Computed properties of AgAsO3 (C2/m)

The starting structure is a calculated one from the Open Quantum Materials Database.

Structure relaxed by r2SCAN in our DFT code. Relaxed separately: the hybrid HSE06 (our DFT code), PBEsol (our DFT code) and the hybrid HISS+SOC (our DFT code).

Computing times, on virtual CPUs of a shared AMD EPYC server
Method | k-points | One run
r2SCAN (our DFT code) | 7×7×5 | 64 s on 1 CPU
r2SCAN (VASP) | 7×7×5 | not given
PBEsol (our DFT code) | 7×7×5 | 45 s on 1 CPU
r2SCAN+D4 (our DFT code) | 7×7×5 | 28 s on 1 CPU
HSE06 (our DFT code) | 4×4×3 | 65 s on 1 CPU
HISS+SOC (our DFT code) | 4×4×3 | 2.2 min on 4 CPUs
One run is the wall time to compute the 10-atom cell from scratch, at fixed geometry with those k-points, plus any analysis of its bands, orbitals and charges, which differs between methods. Semilocal runs correct the energies, forces and stresses of HSE06 (our DFT code) and HISS+SOC (our DFT code) for a coarse k-mesh, and a single run's time leaves them out.

HISS is a doubly range-separated hybrid on PBE, with exact exchange only at middle range. The HSE06 k-mesh is coarse, which can put its gap about 0.1 eV off.

The crystal is monoclinic, C2/m (No. 12), with a = 4.998 Å, b = 8.442 Å, c = 6.243 Å, β = 112.3°. Its sites are O 4i (0.696, 0, 0.180), 8j (0.278, 0.191, 0.178); As 4g (0, 0.330, 0); Ag 4i (0.210, 0, 0.417). As has 6 O at 1.83 to 1.86 Å.

Property | r2SCAN | HSE06 | PBEsol | HISS+SOC
Band gap (eV) | 0.87 | 2.06 | 0.29 | 3.00
Formation energy (eV/atom) | −0.982 | −0.897 | −0.911 | n/a
Volume per atom (Å³) | 12.18 | 12.26 | 12.15 | 12.02
Harmonic-mean electron mass (m_e) | 0.285 | 0.309 | n/a | 0.352
Highest TO phonon at Γ (cm⁻¹) | 742 | n/a | 709 | n/a

In r2SCAN the gap is direct; the valence edge is mainly Ag d and O p.

At 0 K, r2SCAN finds a vibration that is very soft or unstable.